Relaxed structures: Nb5Si3

In Nb5Si3, one Si atom in 12 (10-fold site) was replaced by Ti, V or Ir. All runs used one cell of 32 atoms, in which the atoms and the lattice relaxed.

Ti substituting for Si (10-fold site) in Nb5Si3 (Fmmm), 1 in 12, relaxed in r2SCAN:
{"group": "C222", "cell": {"a": 9.355, "b": 11.929, "c": 9.357}, "sites": [["Nb", "4g", 0, 0.2555, 0], ["Nb", "4h", 0, 0.2499, 0.5], ["Nb", "8l", 0.0826, 0.1032, 0.2532], ["Nb", "8l", 0.0833, 0.3987, 0.2512], ["Nb", "8l", 0.2475, 0.3969, 0.9174], ["Nb", "8l", 0.2498, 0.3984, 0.583], ["Si", "2b", 0, 0.5, 0], ["Si", "2c", 0, 0.5, 0.5], ["Si", "2d", 0, 0, 0.5], ["Si", "4k", 0.25, 0.25, 0.1226], ["Si", "4k", 0.25, 0.25, 0.379], ["Si", "8l", 0.1218, 0.2499, 0.7498], ["Ti", "2a", 0, 0, 0]]}

Ti substituting for Si (10-fold site) in Nb5Si3 (Fmmm), 1 in 12, relaxed in PBEsol:
{"group": "C222", "cell": {"a": 9.298, "b": 11.848, "c": 9.302}, "sites": [["Nb", "4g", 0, 0.2554, 0], ["Nb", "4h", 0, 0.2499, 0.5], ["Nb", "8l", 0.083, 0.1026, 0.253], ["Nb", "8l", 0.0837, 0.3992, 0.2512], ["Nb", "8l", 0.2479, 0.3974, 0.917], ["Nb", "8l", 0.2499, 0.3989, 0.5835], ["Si", "2b", 0, 0.5, 0], ["Si", "2c", 0, 0.5, 0.5], ["Si", "2d", 0, 0, 0.5], ["Si", "4k", 0.25, 0.25, 0.1219], ["Si", "4k", 0.25, 0.25, 0.3797], ["Si", "8l", 0.121, 0.2499, 0.7499], ["Ti", "2a", 0, 0, 0]]}

Ti substituting for Si (10-fold site) in Nb5Si3 (Fmmm), 1 in 12, relaxed in HSE06:
{"group": "C222", "cell": {"a": 9.316, "b": 11.884, "c": 9.317}, "sites": [["Nb", "4g", 0, 0.2552, 0], ["Nb", "4h", 0, 0.25, 0.5], ["Nb", "8l", 0.0826, 0.1032, 0.2531], ["Nb", "8l", 0.0834, 0.3989, 0.2511], ["Nb", "8l", 0.2473, 0.397, 0.9175], ["Nb", "8l", 0.2498, 0.3985, 0.5831], ["Si", "2b", 0, 0.5, 0], ["Si", "2c", 0, 0.5, 0.5], ["Si", "2d", 0, 0, 0.5], ["Si", "4k", 0.25, 0.25, 0.1223], ["Si", "4k", 0.25, 0.25, 0.3794], ["Si", "8l", 0.1215, 0.2498, 0.7499], ["Ti", "2a", 0, 0, 0]]}

V substituting for Si (10-fold site) in Nb5Si3 (Fmmm), 1 in 12, relaxed in r2SCAN:
{"group": "C222", "cell": {"a": 9.332, "b": 11.929, "c": 9.328}, "sites": [["Nb", "4g", 0, 0.256, 0], ["Nb", "4h", 0, 0.2501, 0.5], ["Nb", "8l", 0.0811, 0.1028, 0.2486], ["Nb", "8l", 0.0839, 0.399, 0.2503], ["Nb", "8l", 0.248, 0.1024, 0.9188], ["Nb", "8l", 0.2493, 0.1014, 0.5835], ["Si", "2b", 0, 0.5, 0], ["Si", "2c", 0, 0.5, 0.5], ["Si", "2d", 0, 0, 0.5], ["Si", "4k", 0.25, 0.25, 0.1225], ["Si", "4k", 0.25, 0.25, 0.3788], ["Si", "8l", 0.1219, 0.251, 0.7499], ["V", "2a", 0, 0, 0]]}

V substituting for Si (10-fold site) in Nb5Si3 (Fmmm), 1 in 12, relaxed in PBEsol:
{"group": "C222", "cell": {"a": 9.277, "b": 11.844, "c": 9.277}, "sites": [["Nb", "4g", 0, 0.2554, 0], ["Nb", "4h", 0, 0.2501, 0.5], ["Nb", "8l", 0.0816, 0.1021, 0.2488], ["Nb", "8l", 0.0843, 0.3995, 0.2504], ["Nb", "8l", 0.2479, 0.1019, 0.9182], ["Nb", "8l", 0.2493, 0.1009, 0.584], ["Si", "2b", 0, 0.5, 0], ["Si", "2c", 0, 0.5, 0.5], ["Si", "2d", 0, 0, 0.5], ["Si", "4k", 0.25, 0.25, 0.1217], ["Si", "4k", 0.25, 0.25, 0.3795], ["Si", "8l", 0.1211, 0.251, 0.7498], ["V", "2a", 0, 0, 0]]}

V substituting for Si (10-fold site) in Nb5Si3 (Fmmm), 1 in 12, relaxed in HSE06:
{"group": "C222", "cell": {"a": 9.293, "b": 11.901, "c": 9.276}, "sites": [["Nb", "4g", 0, 0.2572, 0], ["Nb", "4h", 0, 0.2502, 0.5], ["Nb", "8l", 0.0806, 0.103, 0.247], ["Nb", "8l", 0.0841, 0.3991, 0.2499], ["Nb", "8l", 0.2477, 0.1021, 0.9188], ["Nb", "8l", 0.2491, 0.1012, 0.5837], ["Si", "2b", 0, 0.5, 0], ["Si", "2c", 0, 0.5, 0.5], ["Si", "2d", 0, 0, 0.5], ["Si", "4k", 0.25, 0.25, 0.1219], ["Si", "4k", 0.25, 0.25, 0.379], ["Si", "8l", 0.1217, 0.2511, 0.7499], ["V", "2a", 0, 0, 0]]}

Ir substituting for Si (10-fold site) in Nb5Si3 (Fmmm), 1 in 12, relaxed in r2SCAN:
{"group": "C222", "cell": {"a": 9.335, "b": 11.875, "c": 9.347}, "sites": [["Ir", "2a", 0, 0, 0], ["Nb", "4g", 0, 0.2509, 0], ["Nb", "4h", 0, 0.2514, 0.5], ["Nb", "8l", 0.0835, 0.1013, 0.2514], ["Nb", "8l", 0.0837, 0.3992, 0.2493], ["Nb", "8l", 0.249, 0.3987, 0.9165], ["Nb", "8l", 0.2498, 0.1012, 0.5834], ["Si", "2b", 0, 0.5, 0], ["Si", "2c", 0, 0.5, 0.5], ["Si", "2d", 0, 0, 0.5], ["Si", "4k", 0.25, 0.25, 0.1212], ["Si", "4k", 0.25, 0.25, 0.3782], ["Si", "8l", 0.1213, 0.2503, 0.7498]]}

Ir substituting for Si (10-fold site) in Nb5Si3 (Fmmm), 1 in 12, relaxed in PBEsol:
{"group": "C222", "cell": {"a": 9.284, "b": 11.79, "c": 9.295}, "sites": [["Ir", "2a", 0, 0, 0], ["Nb", "4g", 0, 0.2498, 0], ["Nb", "4h", 0, 0.2516, 0.5], ["Nb", "8l", 0.0842, 0.3997, 0.2493], ["Nb", "8l", 0.0843, 0.1007, 0.2515], ["Nb", "8l", 0.2488, 0.3994, 0.9156], ["Nb", "8l", 0.2497, 0.1007, 0.5838], ["Si", "2b", 0, 0.5, 0], ["Si", "2c", 0, 0.5, 0.5], ["Si", "2d", 0, 0, 0.5], ["Si", "4k", 0.25, 0.25, 0.1202], ["Si", "4k", 0.25, 0.25, 0.3791], ["Si", "8l", 0.1204, 0.2502, 0.7498]]}

Ir substituting for Si (10-fold site) in Nb5Si3 (Fmmm), 1 in 12, relaxed in HSE06:
{"group": "C222", "cell": {"a": 9.293, "b": 11.834, "c": 9.307}, "sites": [["Ir", "2a", 0, 0, 0], ["Nb", "4g", 0, 0.2512, 0], ["Nb", "4h", 0, 0.2513, 0.5], ["Nb", "8l", 0.0836, 0.1011, 0.2513], ["Nb", "8l", 0.0837, 0.3994, 0.2492], ["Nb", "8l", 0.2493, 0.3989, 0.9165], ["Nb", "8l", 0.2498, 0.1011, 0.5834], ["Si", "2b", 0, 0.5, 0], ["Si", "2c", 0, 0.5, 0.5], ["Si", "2d", 0, 0, 0.5], ["Si", "4k", 0.25, 0.25, 0.1208], ["Si", "4k", 0.25, 0.25, 0.3783], ["Si", "8l", 0.121, 0.2502, 0.7499]]}
